FeCoPtPdNi8 (Pm)

FeCoPtPdNi8 was derived from Fe2PtPdNi8 (Pm; itself made from Ni3Fe by substitution) by replacing 50% of the Fe by Co in an ordered pattern.

How was it computed?
PBE: plane-wave DFT (VASP), gave the structure
PET-OMat-S: machine-learned potential, relaxed for itself

Computing times, on virtual CPUs of a shared server
Method | k-points | One run
PBE (VASP) | 7×9×4 | 3.1 min on 12 CPUs
PET-OMat-S | n/a | under 1 s on 1 CPU
One run is the wall time to compute the 12-atom cell from scratch, at fixed geometry with those k-points, plus any analysis of its bands, orbitals and charges, which differs between methods.

The density of states is a broadened average over interpolated bands, and can be 20% or more from the value at the Fermi level itself. The spins were started parallel, and another order may lie lower.

What does the calculation predict?
Property | Method and value
Formation energy (eV/atom) | PBE gives −0.026, PET-OMat-S gives −0.026
Spin moment per atom (μB) | PBE gives 0.87
Volume per atom (Å³) | PBE gives 11.84, PET-OMat-S gives 11.75
Bulk modulus (GPa) | PET-OMat-S gives 183
Density of states within 0.4 eV of E_F (states/eV per atom) | PBE gives 1.26

It has no band gap in PBE, and the states at the Fermi level are mainly Ni d.

What is known of its stability?
At 0 K, PET-OMat-S finds no imaginary vibration in a supercell of 48 atoms.

Where are the atoms?
Monoclinic, Pm (No. 6), with a = 5.131 Å, b = 3.592 Å, c = 8.097 Å, β = 107.9°
Co 1a (0.999, 0, 0.000)
Fe 1a (0.351, 0, 0.675)
Ni 1a (0.496, 0, 0.990), 1b (0.670, 1/2, 0.836), 1b (0.831, 1/2, 0.154), 1a (0.837, 0, 0.681), 1b (0.170, 1/2, 0.841), 1a (0.161, 0, 0.325), 1b (0.315, 1/2, 0.156), 1b (0.505, 1/2, 0.510)
Pd 1b (0.014, 1/2, 0.509)
Pt 1a (0.651, 0, 0.324)